Relaxed structures: CaMn2Te3

In CaMn2Te3, every Te atom was replaced by S or Se. Each began in the structure of CaMn2Te3, and the atoms and the lattice relaxed within its symmetry.

CaMn2Te3 (P-3m1), spin-polarized, not the ground state, relaxed in PBEsol (GPAW):
{"group": "P-3m1", "cell": {"a": 4.137, "c": 10.292}, "sites": [["Ca", "1a", 0, 0, 0], ["Mn", "2d", "1/3", "2/3", 0.3434], ["Te", "1b", 0, 0, 0.5], ["Te", "2d", "1/3", "2/3", 0.8062]]}
